Relaxed structures: Mo3Al

In Mo3Al, every Al atom was replaced by Si or Ga. Each began in the structure of Mo3Al, and the atoms and the lattice relaxed within its symmetry.

Mo3Al (Pm-3n), relaxed in PBEsol (VASP):
{"group": "Pm-3n", "cell": {"a": 4.923}, "sites": [["Al", "2a", 0, 0, 0], ["Mo", "6c", 0, 0.5, 0.25]]}

Mo3Ga (Pm-3n), relaxed in PBEsol (VASP):
{"group": "Pm-3n", "cell": {"a": 4.914}, "sites": [["Ga", "2a", 0, 0, 0], ["Mo", "6c", 0, 0.5, 0.25]]}

Mo3Si (Pm-3n), held on the lattice of Mo3Al, relaxed in PBEsol (VASP):
{"group": "Pm-3n", "cell": {"a": 4.923}, "sites": [["Mo", "6c", 0, 0.5, 0.25], ["Si", "2a", 0, 0, 0]]}

Mo3Si (Pm-3n), held on the lattice of Mo3Al, relaxed in LDA (GPAW):
{"group": "Pm-3n", "cell": {"a": 4.884}, "sites": [["Mo", "6c", 0, 0.5, 0.25], ["Si", "2a", 0, 0, 0]]}

Mo3Si (Pm-3n), held on the lattice of Mo3Al, relaxed in r2SCAN (VASP):
{"group": "Pm-3n", "cell": {"a": 4.95}, "sites": [["Mo", "6c", 0, 0.5, 0.25], ["Si", "2a", 0, 0, 0]]}
